Relaxed structures: Ca3NSb

In Ca3NSb, one Sb atom in 6 was replaced by Se or Sn. All runs used one cell of 30 atoms, in which the atoms and the lattice relaxed.

Se substituting for Sb in Ca3NSb (P63/mmc), 1 in 6, relaxed in r2SCAN (VASP):
{"group": "R32", "cell": {"a": 11.8, "c": 18.012}, "sites": [["Ca", "9d", 0, 0.8197, 0], ["Ca", "9e", 0, 0.5149, 0.5], ["Ca", "18f", 0.0012, 0.8202, 0.3308], ["Ca", "18f", 0.0015, 0.5132, 0.1673], ["N", "18f", 0, 0.6702, 0.5831], ["Sb", "6c", 0, 0, 0.1661], ["Sb", "9d", 0, 0.3342, 0], ["Se", "3b", 0, 0, 0.5]]}

Se substituting for Sb in Ca3NSb (P63/mmc), 1 in 6, relaxed in PBEsol (VASP):
{"group": "R32", "cell": {"a": 11.674, "c": 17.801}, "sites": [["Ca", "9d", 0, 0.8203, 0], ["Ca", "9e", 0, 0.5142, 0.5], ["Ca", "18f", 0.0012, 0.8209, 0.331], ["Ca", "18f", 0.0016, 0.5127, 0.1672], ["N", "18f", 0.0001, 0.6701, 0.4169], ["Sb", "6c", 0, 0, 0.166], ["Sb", "9d", 0, 0.334, 0], ["Se", "3b", 0, 0, 0.5]]}

Sn substituting for Sb in Ca3NSb (P63/mmc), 1 in 6, spin-polarized, relaxed in r2SCAN (VASP):
{"group": "R32", "cell": {"a": 11.911, "c": 17.718}, "sites": [["Ca", "9d", 0, 0.5128, 0], ["Ca", "9e", 0, 0.8203, 0.5], ["Ca", "18f", 0.0001, 0.8211, 0.1654], ["Ca", "18f", 0.0011, 0.5135, 0.6666], ["N", "18f", 0.0004, 0.6655, 0.9165], ["Sb", "6c", 0, 0, 0.3339], ["Sb", "9e", 0, 0.3326, 0.5], ["Sn", "3a", 0, 0, 0]]}

Sn substituting for Sb in Ca3NSb (P63/mmc), 1 in 6, spin-polarized, relaxed in PBEsol (VASP):
{"group": "R32", "cell": {"a": 11.779, "c": 17.527}, "sites": [["Ca", "9d", 0, 0.821, 0], ["Ca", "9e", 0, 0.5121, 0.5], ["Ca", "18f", 0.0002, 0.8217, 0.6655], ["Ca", "18f", 0.0009, 0.5128, 0.1666], ["N", "18f", 0.0003, 0.6655, 0.4165], ["Sb", "6c", 0, 0, 0.1662], ["Sb", "9d", 0, 0.3327, 0], ["Sn", "3b", 0, 0, 0.5]]}
